Relaxed structures: Ti2ZrMoC4

Biaxial strain was applied to Ti2ZrMoC4 in the (001) plane. Positive strain is tensile. Indices refer to the conventional cell of the ordered crystal (C2/m). The atoms and the rest of the lattice relaxed, so that the only stress is the imposed one.

Ti2ZrMoC4 (C2/m), relaxed in LDA (SIESTA):
{"group": "C2/m", "cell": {"a": 10.232, "b": 3.093, "c": 5.362, "beta": 100.16}, "sites": [["C", "4i", 0.1283, 0, 0.3851], ["C", "4i", 0.1312, 0.5, 0.8673], ["Mo", "2d", 0, 0.5, 0.5], ["Ti", "4i", 0.2478, 0.5, 0.2528], ["Zr", "2a", 0, 0, 0]]}

Ti2ZrMoC4 (C2/m), -0.5% biaxial strain in the (001) plane, relaxed in r2SCAN (VASP):
{"group": "C2/m", "cell": {"a": 10.323, "b": 3.12, "c": 5.447, "beta": 100.14}, "sites": [["C", "4i", 0.128, 0, 0.3849], ["C", "4i", 0.1306, 0.5, 0.8665], ["Mo", "2d", 0, 0.5, 0.5], ["Ti", "4i", 0.2484, 0.5, 0.254], ["Zr", "2a", 0, 0, 0]]}

Ti2ZrMoC4 (C2/m), -0.5% biaxial strain in the (001) plane, relaxed in PBE (Quantum ESPRESSO):
{"group": "C2/m", "cell": {"a": 10.316, "b": 3.119, "c": 5.447, "beta": 100.16}, "sites": [["C", "4i", 0.1279, 0, 0.385], ["C", "4i", 0.1306, 0.5, 0.8664], ["Mo", "2d", 0, 0.5, 0.5], ["Ti", "4i", 0.2482, 0.5, 0.2538], ["Zr", "2a", 0, 0, 0]]}

Ti2ZrMoC4 (C2/m), -0.5% biaxial strain in the (001) plane, relaxed in LDA (SIESTA):
{"group": "C2/m", "cell": {"a": 10.18, "b": 3.078, "c": 5.377, "beta": 100.18}, "sites": [["C", "4i", 0.1283, 0, 0.385], ["C", "4i", 0.1313, 0.5, 0.867], ["Mo", "2d", 0, 0.5, 0.5], ["Ti", "4i", 0.2479, 0.5, 0.2532], ["Zr", "2a", 0, 0, 0]]}

Ti2ZrMoC4 (C2/m), -1% biaxial strain in the (001) plane, relaxed in r2SCAN (VASP):
{"group": "C2/m", "cell": {"a": 10.272, "b": 3.104, "c": 5.461, "beta": 100.13}, "sites": [["C", "4i", 0.128, 0, 0.3848], ["C", "4i", 0.1307, 0.5, 0.8661], ["Mo", "2d", 0, 0.5, 0.5], ["Ti", "4i", 0.2485, 0.5, 0.2544], ["Zr", "2a", 0, 0, 0]]}

Ti2ZrMoC4 (C2/m), -1% biaxial strain in the (001) plane, relaxed in PBE (Quantum ESPRESSO):
{"group": "C2/m", "cell": {"a": 10.264, "b": 3.103, "c": 5.462, "beta": 100.16}, "sites": [["C", "4i", 0.1279, 0, 0.3849], ["C", "4i", 0.1307, 0.5, 0.866], ["Mo", "2d", 0, 0.5, 0.5], ["Ti", "4i", 0.2483, 0.5, 0.2542], ["Zr", "2a", 0, 0, 0]]}

Ti2ZrMoC4 (C2/m), -1% biaxial strain in the (001) plane, relaxed in LDA (SIESTA):
{"group": "C2/m", "cell": {"a": 10.129, "b": 3.062, "c": 5.392, "beta": 100.21}, "sites": [["C", "4i", 0.1284, 0, 0.3849], ["C", "4i", 0.1314, 0.5, 0.8666], ["Mo", "2d", 0, 0.5, 0.5], ["Ti", "4i", 0.2481, 0.5, 0.2536], ["Zr", "2a", 0, 0, 0]]}

Ti2ZrMoC4 (C2/m), -1.5% biaxial strain in the (001) plane, relaxed in r2SCAN (VASP):
{"group": "C2/m", "cell": {"a": 10.22, "b": 3.088, "c": 5.477, "beta": 100.12}, "sites": [["C", "4i", 0.128, 0, 0.3846], ["C", "4i", 0.1308, 0.5, 0.8658], ["Mo", "2d", 0, 0.5, 0.5], ["Ti", "4i", 0.2486, 0.5, 0.2549], ["Zr", "2a", 0, 0, 0]]}

Ti2ZrMoC4 (C2/m), -1.5% biaxial strain in the (001) plane, relaxed in PBE (Quantum ESPRESSO):
{"group": "C2/m", "cell": {"a": 10.213, "b": 3.087, "c": 5.478, "beta": 100.16}, "sites": [["C", "4i", 0.1279, 0, 0.3847], ["C", "4i", 0.1308, 0.5, 0.8657], ["Mo", "2d", 0, 0.5, 0.5], ["Ti", "4i", 0.2485, 0.5, 0.2547], ["Zr", "2a", 0, 0, 0]]}

Ti2ZrMoC4 (C2/m), -1.5% biaxial strain in the (001) plane, relaxed in LDA (SIESTA):
{"group": "C2/m", "cell": {"a": 10.078, "b": 3.047, "c": 5.408, "beta": 100.24}, "sites": [["C", "4i", 0.1284, 0, 0.3847], ["C", "4i", 0.1314, 0.5, 0.8663], ["Mo", "2d", 0, 0.5, 0.5], ["Ti", "4i", 0.2482, 0.5, 0.254], ["Zr", "2a", 0, 0, 0]]}

Ti2ZrMoC4 (C2/m), -1.5% biaxial strain in the (001) plane, other dimensions held, relaxed in r2SCAN (VASP):
{"group": "C2/m", "cell": {"a": 10.22, "b": 3.088, "c": 5.43, "beta": 100.02}, "sites": [["C", "4i", 0.1281, 0, 0.3847], ["C", "4i", 0.1309, 0.5, 0.8663], ["Mo", "2d", 0, 0.5, 0.5], ["Ti", "4i", 0.2483, 0.5, 0.2542], ["Zr", "2a", 0, 0, 0]]}

Ti2ZrMoC4 (C2/m), -1.5% biaxial strain in the (001) plane, other dimensions held, relaxed in PBE (Quantum ESPRESSO):
{"group": "C2/m", "cell": {"a": 10.213, "b": 3.087, "c": 5.43, "beta": 100.02}, "sites": [["C", "4i", 0.128, 0, 0.3848], ["C", "4i", 0.131, 0.5, 0.8662], ["Mo", "2d", 0, 0.5, 0.5], ["Ti", "4i", 0.2481, 0.5, 0.254], ["Zr", "2a", 0, 0, 0]]}

Ti2ZrMoC4 (C2/m), -1.5% biaxial strain in the (001) plane, other dimensions held, relaxed in LDA (SIESTA):
{"group": "C2/m", "cell": {"a": 10.078, "b": 3.047, "c": 5.359, "beta": 100.01}, "sites": [["C", "4i", 0.1285, 0, 0.3848], ["C", "4i", 0.1316, 0.5, 0.8668], ["Mo", "2d", 0, 0.5, 0.5], ["Ti", "4i", 0.2479, 0.5, 0.2534], ["Zr", "2a", 0, 0, 0]]}
